Computed properties of Bi4S4I3Cl (Pm)

Bi4S4I3Cl was built from BiSCl (Pnma) by replacing 75% of the Cl by I in an ordered pattern.

r2SCAN+D3(BJ): meta-GGA DFT (VASP), gave the structure
HSE06@PBE: hybrid DFT (GPAW), at the r2SCAN+D3(BJ) geometry

Computing times, on virtual CPUs of a shared server
Method | k-points | One run
r2SCAN+D3(BJ) (VASP) | 4×7×3 | not given
GLLB-SC (GPAW) | 4×7×3 | 6.7 min on 2 CPUs
HSE06@PBE (GPAW) | 2×4×2 | 5.4 min on 4 CPUs
One run is the wall time to compute the 12-atom cell from scratch, at fixed geometry with those k-points, plus any analysis of its bands, orbitals and charges, which differs between methods.

Spin-orbit coupling is left out of the properties listed below, though the crystal holds Bi and I. The formation energy's elemental references include the I2 molecule and the S8 molecule. In r2SCAN+D3(BJ), the conduction edge lies off the points of symmetry and was only roughly located, which at times puts the electron mass 10% or more off.

data_Bi4S4I3Cl
_symmetry_space_group_name_H-M 'Pm'
_symmetry_Int_Tables_number 6
_cell_length_a 8.506
_cell_length_b 4.128
_cell_length_c 10.219
_cell_angle_alpha 90
_cell_angle_beta 90.99
_cell_angle_gamma 90
loop_
_atom_site_label
_atom_site_fract_x
_atom_site_fract_y
_atom_site_fract_z
S1 0.1576 0.5 0.9471
S2 0.3412 0 0.4637
S3 0.6653 0.5 0.557
S4 0.8353 0 0.0426
I1 0.0129 0 0.6667
I2 0.4874 0.5 0.1707
Cl1 0.5108 0 0.8094
I3 0.9886 0.5 0.3281
Bi1 0.1279 0 0.1222
Bi2 0.8652 0.5 0.8691
Bi3 0.6287 0 0.383
Bi4 0.3793 0.5 0.6404

Property | Method and value
Band gap (eV) | r2SCAN+D3(BJ) gives 1.98, HSE06@PBE gives 2.38
Formation energy (eV/atom) | r2SCAN+D3(BJ) gives −0.688
Volume per atom (Å³) | r2SCAN+D3(BJ) gives 29.90
Harmonic-mean electron mass (m_e) | r2SCAN+D3(BJ) gives 0.429

In r2SCAN+D3(BJ) the gap is nearly direct; the valence edge is mainly I p and S p; the conduction edge is mainly Bi p. GLLB-SC in the program GPAW disagrees on the band gap, giving 3.03 eV.

At 0 K, the machine-learned potential SevenNet-0+D3(BJ) finds no imaginary vibration in a supercell of 24 atoms. Its r2SCAN+D3(BJ) energy of mixing from BiSCl and BiSI in the Pnma structure is +8 meV/atom.